Relaxed structures: In4SbAs3

Shear strain was applied to In4SbAs3 between [110] and [001]. The strain is the decrease of the right angle between them, in hundredths of a radian. Only the atoms relaxed in the strained cells.

In4SbAs3 (P-43m), +1.12% shear strain between [110] and [001], relaxed in PBEsol (VASP):
{"group": "Cm", "cell": {"a": 8.771, "b": 8.771, "c": 6.202, "beta": 90.64}, "sites": [["As", "2a", 0.2493, 0, 0.75], ["As", "4b", 0.4995, 0.2502, 0.2499], ["In", "2a", 0.0086, 0, 0.0076], ["In", "2a", 0.4924, 0, 0.0088], ["In", "4b", 0.2511, 0.2418, 0.4919], ["Sb", "2a", 0.2486, 0.5, 0.7499]]}

In4SbAs3 (P-43m), +2.25% shear strain between [110] and [001], relaxed in PBEsol (VASP):
{"group": "Cm", "cell": {"a": 8.772, "b": 8.771, "c": 6.202, "beta": 91.29}, "sites": [["As", "2a", 0.2514, 0.5, 0.2501], ["As", "4b", 0.0009, 0.2496, 0.7501], ["In", "2a", 0.0072, 0.5, 0.9907], ["In", "2a", 0.491, 0.5, 0.9928], ["In", "4b", 0.248, 0.2582, 0.508], ["Sb", "2a", 0.2527, 0, 0.2503]]}

In4SbAs3 (P-43m), +3.38% shear strain between [110] and [001], relaxed in PBEsol (VASP):
{"group": "Cm", "cell": {"a": 8.772, "b": 8.771, "c": 6.203, "beta": 91.94}, "sites": [["As", "2a", 0.2519, 0.5, 0.2501], ["As", "4b", 0.0012, 0.2493, 0.7501], ["In", "2a", 0.0068, 0.5, 0.9899], ["In", "2a", 0.4907, 0.5, 0.9936], ["In", "4b", 0.247, 0.2582, 0.5079], ["Sb", "2a", 0.2541, 0, 0.2505]]}
